Relaxed structures: K2ScBiTe4

In K2ScBiTe4, one Te atom in 16 (next to 2 Bi, 3 K and 1 Sc) was replaced by As, Se or I. All runs used one cell of 32 atoms, in which the atoms and the lattice relaxed.

As substituting for Te (next to 2 Bi, 3 K and 1 Sc) in K2ScBiTe4 (P2/m), 1 in 16, relaxed in r2SCAN:
32
Lattice="-5.2446 0 -8.1792 7.7341 8.7638 0.0076 7.7341 -8.7638 0.0076" pbc="T T T"
K 2.457 -4.393 -8.165
K 2.457 4.393 -8.165
Te 7.515 -4.358 -5.786
Te -0.214 0 -5.766
Te 7.54 0 -5.778
Te 7.515 4.358 -5.786
Te 3.925 -6.566 -5.74
Te 3.886 -2.192 -5.719
Te 3.886 2.192 -5.719
Te 3.925 6.566 -5.74
Sc 5.137 -4.371 -4.089
Bi 1.202 -2.222 -4.115
Sc 5.114 0 -4.073
Bi 1.202 2.222 -4.115
Sc 5.137 4.371 -4.089
Sc 12.718 0 -4.031
Bi 9.133 -2.016 -3.947
Bi 9.133 2.016 -3.947
As 10.446 0 -2.462
Te 6.279 -6.58 -2.433
Te 2.696 -4.399 -2.377
Te 6.338 -2.184 -2.446
Te 2.67 0 -2.395
Te 6.338 2.184 -2.446
Te 2.696 4.399 -2.377
Te 6.279 6.58 -2.433
K 7.791 0 -0.056
K 3.89 -2.185 -0.009
K 11.544 -2.12 -0.023
K 15.462 0 0.008
K 11.544 2.12 -0.023
K 3.89 2.185 -0.009

As substituting for Te (next to 2 Bi, 3 K and 1 Sc) in K2ScBiTe4 (P2/m), 1 in 16, relaxed in PBEsol:
32
Lattice="-5.2189 0 -8.1358 7.6615 8.5881 0.0298 7.6615 -8.5881 0.0298" pbc="T T T"
K 2.412 -4.304 -8.102
K 2.412 4.304 -8.102
Te 3.879 -6.429 -5.697
Te 7.428 -4.243 -5.718
Te 3.841 -2.146 -5.67
Te -0.252 0 -5.723
Te 7.442 0 -5.715
Te 3.841 2.146 -5.67
Te 7.428 4.243 -5.718
Te 3.879 6.429 -5.697
Bi 1.177 -2.177 -4.079
Bi 1.177 2.177 -4.079
Sc 5.074 -4.284 -4.048
Sc 5.054 0 -4.03
Sc 12.572 0 -3.968
Sc 5.074 4.284 -4.048
Bi 9.029 -1.983 -3.893
Bi 9.029 1.983 -3.893
Te 6.207 -6.447 -2.401
Te 6.266 -2.141 -2.411
Te 2.646 0 -2.368
As 10.357 0 -2.388
Te 6.266 2.141 -2.411
Te 6.207 6.447 -2.401
Te 2.675 -4.297 -2.349
Te 2.675 4.297 -2.349
K 3.864 -2.148 0.012
K 11.432 -2.077 0.003
K 7.722 0 -0.042
K 3.864 2.148 0.012
K 11.432 2.077 0.003
K 15.315 0 0.053

Se substituting for Te (next to 2 Bi, 3 K and 1 Sc) in K2ScBiTe4 (P2/m), 1 in 16, relaxed in r2SCAN:
32
Lattice="-5.2028 0 -8.1077 7.7199 8.832 -0.0228 7.7199 -8.832 -0.0228" pbc="T T T"
K 2.509 -4.43 -8.123
K -1.321 -2.225 -8.103
K -5.192 0 -8.103
K -1.321 2.225 -8.103
K 2.509 4.43 -8.123
Te 7.569 -4.35 -5.759
Te 7.562 0 -5.778
Te 7.569 4.35 -5.759
Te 3.933 -6.615 -5.702
Te 3.92 -2.203 -5.712
Te -0.202 0 -5.731
Te 3.92 2.203 -5.712
Te 3.933 6.615 -5.702
Sc 5.125 -4.396 -4.053
Bi 1.242 -2.199 -4.079
Bi 9.025 -2.174 -4.074
Sc 5.119 0 -4.067
Bi 1.242 2.199 -4.079
Bi 9.025 2.174 -4.074
Sc 5.125 4.396 -4.053
Sc 12.72 0 -4.016
Se 10.449 0 -2.523
Te 6.307 -6.621 -2.431
Te 2.683 -4.41 -2.365
Te 6.328 -2.193 -2.427
Te 2.675 0 -2.373
Te 6.328 2.193 -2.427
Te 2.683 4.41 -2.365
Te 6.307 6.621 -2.431
K 11.52 -2.111 -0.119
K 7.779 0 -0.077
K 11.52 2.111 -0.119

Se substituting for Te (next to 2 Bi, 3 K and 1 Sc) in K2ScBiTe4 (P2/m), 1 in 16, relaxed in PBEsol:
32
Lattice="-5.1421 0 -8.0385 7.6252 8.7075 -0.0196 7.6252 -8.7075 -0.0196" pbc="T T T"
K 2.475 -4.37 -8.049
K -1.305 -2.195 -8.035
K -5.129 0 -8.032
K -1.305 2.195 -8.035
K 2.475 4.37 -8.049
Te 3.895 -6.522 -5.65
Te 7.464 -4.284 -5.709
Te 3.879 -2.173 -5.661
Te -0.226 0 -5.678
Te 7.455 0 -5.728
Te 3.879 2.173 -5.661
Te 7.464 4.284 -5.709
Te 3.895 6.522 -5.65
Sc 5.063 -4.335 -4.016
Bi 1.226 -2.171 -4.048
Bi 8.915 -2.139 -4.029
Sc 5.054 0 -4.03
Sc 12.564 0 -3.974
Bi 8.915 2.139 -4.029
Bi 1.226 2.171 -4.048
Sc 5.063 4.335 -4.016
Se 10.319 0 -2.489
Te 6.225 -6.527 -2.408
Te 6.246 -2.162 -2.405
Te 2.651 0 -2.353
Te 6.246 2.162 -2.405
Te 6.225 6.527 -2.408
Te 2.657 -4.343 -2.344
Te 2.657 4.343 -2.344
K 11.379 -2.084 -0.115
K 7.669 0 -0.062
K 11.379 2.084 -0.115

I substituting for Te (next to 2 Bi, 3 K and 1 Sc) in K2ScBiTe4 (P2/m), 1 in 16, relaxed in r2SCAN:
32
Lattice="-5.2475 0 -8.099 7.7879 8.9637 -0.024 7.7879 -8.9637 -0.024" pbc="T T T"
K 6.467 -2.288 -8.112
K 2.528 0 -8.12
K 10.332 0 -8.13
K 6.467 2.288 -8.112
Te 7.622 -4.531 -5.751
Te -0.132 0 -5.758
Te 7.617 0 -5.77
Te 7.622 4.531 -5.751
Te 3.961 -6.739 -5.675
Te 3.968 -2.247 -5.704
Te 3.968 2.247 -5.704
Te 3.961 6.739 -5.675
Bi 8.937 -2.358 -4.222
Bi 8.937 2.358 -4.222
Sc -2.495 0 -4.1
Sc 5.157 0 -4.086
Sc 5.119 -4.495 -4.046
Bi 1.312 -2.211 -4.022
Bi 1.312 2.211 -4.022
Sc 5.119 4.495 -4.046
Te 6.352 -2.244 -2.451
Te 6.352 2.244 -2.451
Te 6.385 -6.733 -2.44
Te 2.682 -4.492 -2.388
Te 2.717 0 -2.371
Te 2.682 4.492 -2.388
Te 6.385 6.733 -2.44
I 10.573 0 -2.286
K 7.8 -4.484 -0.028
K 3.874 -2.241 -0.026
K 3.874 2.241 -0.026
K 7.8 4.484 -0.028

I substituting for Te (next to 2 Bi, 3 K and 1 Sc) in K2ScBiTe4 (P2/m), 1 in 16, relaxed in PBEsol:
32
Lattice="-5.1799 0 -8.0307 7.686 8.828 -0.0228 7.686 -8.828 -0.0228" pbc="T T T"
K 6.379 -2.248 -8.043
K -5.172 0 -8.018
K 2.489 0 -8.042
K 6.379 2.248 -8.043
Te 7.507 -4.472 -5.703
Te 3.921 -2.215 -5.653
Te -0.136 0 -5.713
Te 7.507 0 -5.727
Te 3.921 2.215 -5.653
Te 7.507 4.472 -5.703
Te 3.915 -6.637 -5.623
Te 3.915 6.637 -5.623
Bi 8.835 -2.314 -4.174
Bi 8.835 2.314 -4.174
Sc -2.468 0 -4.062
Sc 5.091 0 -4.05
Sc 5.06 -4.422 -4.008
Bi 1.291 -2.178 -3.99
Bi 1.291 2.178 -3.99
Sc 5.06 4.422 -4.008
Te 6.293 -6.631 -2.417
Te 2.652 -4.432 -2.365
Te 6.266 -2.207 -2.426
Te 6.266 2.207 -2.426
Te 2.652 4.432 -2.365
Te 6.293 6.631 -2.417
Te 2.698 0 -2.346
I 10.429 0 -2.312
K 7.693 -4.417 -0.022
K 3.82 -2.209 -0.028
K 3.82 2.209 -0.028
K 7.693 4.417 -0.022
